Relaxed structures: Al2SiO5

In Al2SiO5, one Al atom in 8 (6-fold site) was replaced by Zn, Y or Cd. All runs used one cell of 32 atoms, in which the atoms and the lattice relaxed.

Zn substituting for Al (6-fold site) in Al2SiO5 (Pnma), 1 in 8, spin-polarized, relaxed in r2SCAN (VASP):
32
Lattice="0.0092 5.8023 -0.0205 0.0449 -0.0268 7.5342 7.7516 0.0126 0.0468" pbc="T T T"
Zn 0 0 0
Al 0.005 2.901 -0.01
O 3.902 4.332 0.185
O 1.747 2.995 0.986
O 1.815 5.732 1.021
Al 2.695 1.463 1.096
O 7 4.259 1.092
O 7.199 1.542 1.151
Si 2.67 4.353 1.18
O 3.424 1.449 2.695
O 3.236 4.338 2.725
Si 6.539 4.332 2.654
Al 6.556 1.438 2.78
O 5.639 2.977 2.923
O 5.646 5.704 2.865
O 0.048 4.349 3.562
Al 3.898 -0.007 3.791
Al 3.903 2.894 3.78
O 7.757 1.439 3.998
O 2.167 2.811 4.638
O 2.159 0.084 4.696
O 4.57 1.45 4.835
Al 1.249 4.35 4.78
Si 1.267 1.456 4.906
O 4.382 4.339 4.865
Si 5.136 1.435 6.381
O 0.606 4.246 6.409
O 5.991 0.056 6.54
O 0.805 1.529 6.469
Al 5.11 4.325 6.465
O 6.059 2.793 6.575
O 3.904 1.456 7.375

Zn substituting for Al (6-fold site) in Al2SiO5 (Pnma), 1 in 8, spin-polarized, relaxed in PBE (VASP):
32
Lattice="0.0041 5.8516 -0.0173 0.0533 -0.0226 7.6261 7.884 0.0058 0.0552" pbc="T T T"
Zn 0 0 0
Al 0.002 2.926 -0.009
O 3.954 4.365 0.173
O 1.799 3.015 1.008
O 1.867 5.78 1.045
Al 2.756 1.473 1.125
O 7.129 4.277 1.137
O 7.335 1.565 1.171
Si 2.726 4.389 1.195
O 3.507 1.457 2.734
O 3.324 4.375 2.747
Si 6.657 4.363 2.712
Al 6.69 1.456 2.807
O 5.76 5.755 2.922
O 5.743 2.997 2.993
O 0.04 4.387 3.626
Al 3.969 -0.008 3.841
Al 3.971 2.917 3.832
O 7.901 1.448 4.038
O 2.182 0.08 4.742
O 2.199 2.838 4.671
O 4.618 1.46 4.917
Al 1.252 4.379 4.857
O 4.435 4.378 4.93
Si 1.285 1.472 4.952
Si 5.215 1.446 6.469
O 0.813 1.558 6.527
O 0.606 4.27 6.493
Al 5.185 4.362 6.539
O 6.075 0.054 6.619
O 6.142 2.819 6.656
O 3.988 1.47 7.491

Y substituting for Al (6-fold site) in Al2SiO5 (Pnma), 1 in 8, relaxed in r2SCAN (VASP):
32
Lattice="0.001 5.906 -0.0103 0.0831 -0.0135 7.6376 7.8468 0.0013 0.0856" pbc="T T T"
Y 0 0 0
Al 0.001 2.953 -0.005
O 3.981 4.395 0.227
O 1.833 3.064 1.035
O 1.95 5.835 1.094
Al 2.796 1.515 1.176
O 7.066 4.248 1.216
Si 2.774 4.42 1.246
O 7.296 1.685 1.291
O 3.543 1.471 2.753
O 3.335 4.422 2.787
Si 6.623 4.386 2.783
Al 6.637 1.501 2.899
O 5.765 5.802 2.972
O 5.718 3.044 3.102
O 0.071 4.436 3.611
Al 3.965 -0.006 3.862
Al 3.965 2.947 3.856
O 7.86 1.458 4.102
O 2.213 2.85 4.611
O 2.166 0.091 4.741
Al 1.294 4.393 4.814
Si 1.308 1.508 4.93
O 4.596 1.472 4.926
O 4.388 4.423 4.96
O 0.635 4.209 6.421
Si 5.157 1.474 6.467
O 0.865 1.645 6.496
Al 5.135 4.378 6.537
O 5.981 0.059 6.619
O 6.098 2.829 6.677
O 3.95 1.498 7.486

Y substituting for Al (6-fold site) in Al2SiO5 (Pnma), 1 in 8, relaxed in PBE (VASP):
32
Lattice="-0.001 5.9504 -0.0075 0.0785 -0.0098 7.7131 7.9554 -0.0013 0.0804" pbc="T T T"
Y 0 0 0
Al 0 2.975 -0.004
O 4.03 4.431 0.223
O 1.871 3.083 1.044
O 1.975 5.877 1.095
Al 2.844 1.523 1.186
O 7.176 4.286 1.231
O 7.407 1.691 1.293
Si 2.816 4.453 1.252
O 3.592 1.481 2.783
Si 6.717 4.421 2.811
O 3.383 4.457 2.808
Al 6.741 1.515 2.917
O 5.852 5.85 2.996
O 5.799 3.064 3.125
O 0.06 4.469 3.659
Al 4.017 -0.006 3.897
Al 4.016 2.97 3.893
O 7.973 1.47 4.127
O 2.234 2.875 4.661
O 2.181 0.089 4.79
Al 1.292 4.425 4.869
Si 1.316 1.518 4.975
O 4.65 1.482 4.978
O 4.441 4.459 5.003
Si 5.217 1.486 6.534
O 0.625 4.248 6.493
O 0.857 1.654 6.555
Al 5.189 4.417 6.6
O 6.058 0.062 6.691
O 6.162 2.857 6.742
O 4.003 1.508 7.563

Cd substituting for Al (6-fold site) in Al2SiO5 (Pnma), 1 in 8, spin-polarized, relaxed in r2SCAN (VASP):
32
Lattice="0.0114 5.8668 -0.0232 0.0883 -0.0302 7.6038 7.8345 0.0155 0.0913" pbc="T T T"
Cd 0 0 0
Al 0.006 2.933 -0.012
O 3.966 4.365 0.219
O 1.809 3.044 1.032
O 1.939 5.808 1.105
Al 2.776 1.503 1.153
O 7.044 4.216 1.178
Si 2.751 4.398 1.231
O 7.259 1.668 1.269
O 3.533 1.467 2.738
Si 6.627 4.364 2.749
O 3.326 4.385 2.774
Al 6.626 1.467 2.901
O 5.756 5.76 2.946
O 5.728 3.019 3.066
O 0.083 4.404 3.575
Al 3.961 -0.007 3.848
Al 3.967 2.926 3.836
O 7.851 1.448 4.097
O 2.206 2.833 4.606
O 2.178 0.092 4.726
Al 1.308 4.385 4.771
Si 1.307 1.488 4.923
O 4.608 1.467 4.898
O 4.401 4.385 4.934
Si 5.184 1.454 6.441
O 0.675 4.184 6.403
O 0.89 1.636 6.494
Al 5.158 4.349 6.519
O 5.995 0.044 6.567
O 6.126 2.808 6.64
O 3.969 1.487 7.453

Cd substituting for Al (6-fold site) in Al2SiO5 (Pnma), 1 in 8, spin-polarized, relaxed in PBE (VASP):
32
Lattice="0.005 5.9071 -0.0185 0.0959 -0.0241 7.6922 7.9738 0.0069 0.0987" pbc="T T T"
Cd 0 0 0
Al 0.003 2.954 -0.009
O 4.027 4.394 0.217
O 1.865 3.057 1.054
O 1.985 5.845 1.126
Al 2.842 1.506 1.179
O 7.188 4.234 1.221
Si 2.81 4.427 1.246
O 7.401 1.682 1.283
O 3.613 1.473 2.777
O 3.41 4.415 2.8
Si 6.751 4.392 2.808
Al 6.766 1.481 2.926
O 5.873 5.803 2.994
O 5.837 3.035 3.122
O 0.07 4.436 3.643
Al 4.035 -0.009 3.895
Al 4.037 2.945 3.886
O 8.005 1.454 4.129
O 2.238 2.855 4.65
O 2.202 0.087 4.778
Al 1.309 4.408 4.846
Si 1.324 1.498 4.964
O 4.665 1.475 4.972
O 4.462 4.417 4.995
Si 5.265 1.463 6.526
O 0.674 4.208 6.489
O 6.09 0.045 6.646
O 0.887 1.656 6.551
Al 5.233 4.384 6.593
O 6.21 2.833 6.719
O 4.048 1.496 7.556
